Orthorhombic KNa2AuS2 from first principles

This crystal was derived from KNa2AuO2 (Pnnm) by replacing O by S.

Method
We optimised the atoms and lattice with plane-wave PBEsol in our DFT code, keeping the symmetry. For comparison we relaxed it with the hybrid HSE06 (our DFT code) and the machine-learned potential SevenNet-l3i5.

Computing times, on virtual CPUs of a shared AMD EPYC server
Method | k-points | One run
PBEsol (our DFT code) | 4×2×5 | 37 s on 1 CPU
HSE06 (our DFT code) | 3×2×4 | 51 s on 2 CPUs
SevenNet-l3i5 | n/a | under 1 s on 1 CPU
One run is the wall time to compute the 12-atom cell from scratch, at fixed geometry with those k-points, plus any analysis of its bands, orbitals and charges, which differs between methods. Semilocal runs correct the energies, forces and stresses of HSE06 (our DFT code) for a coarse k-mesh, and a single run's time leaves them out.

The formation energy's elemental references include the S8 molecule. The HSE06 k-mesh is coarse, which can put its gap about 0.05 eV off.

Structure
data_KNa2AuS2
_symmetry_space_group_name_H-M 'Pnnm'
_symmetry_Int_Tables_number 58
_cell_length_a 6.794
_cell_length_b 10.69
_cell_length_c 4.588
_cell_angle_alpha 90
_cell_angle_beta 90
_cell_angle_gamma 90
loop_
_atom_site_label
_atom_site_fract_x
_atom_site_fract_y
_atom_site_fract_z
S1 0.2508 0.6429 0
Na1 0.4353 0.2072 0
K1 0 0 0
Au1 0 0.5 0

K has 4 S at 3.23 Å; Na has 3 S at 2.67 to 2.71 Å.

Properties
Property | PBEsol | HSE06 | SevenNet-l3i5
Band gap (eV) | 2.24 | 3.24 | n/a
Formation energy (eV/atom) | −0.877 | −0.982 | −0.911
Volume per atom (Å³) | 27.77 | 28.54 | 28.12
Bulk modulus (GPa) | 15 | 17 | 20
Harmonic-mean electron mass (m_e) | 0.796 | 0.784 | n/a
Harmonic-mean hole mass (m_e) | n/a | 2.21 | n/a

In PBEsol the gap is indirect; the valence edge is mainly S p; the conduction edge is mainly Na s, S s and K s. LDA in the program VASP has no result, as its relaxation didn't settle in 14 steps. r2SCAN in our DFT code has no result, as its relaxation didn't settle in 14 steps.

Stability
At 0 K, PBEsol finds a vibration that is very soft or unstable, though N12 in the program VASP finds no imaginary vibration at the zone centre.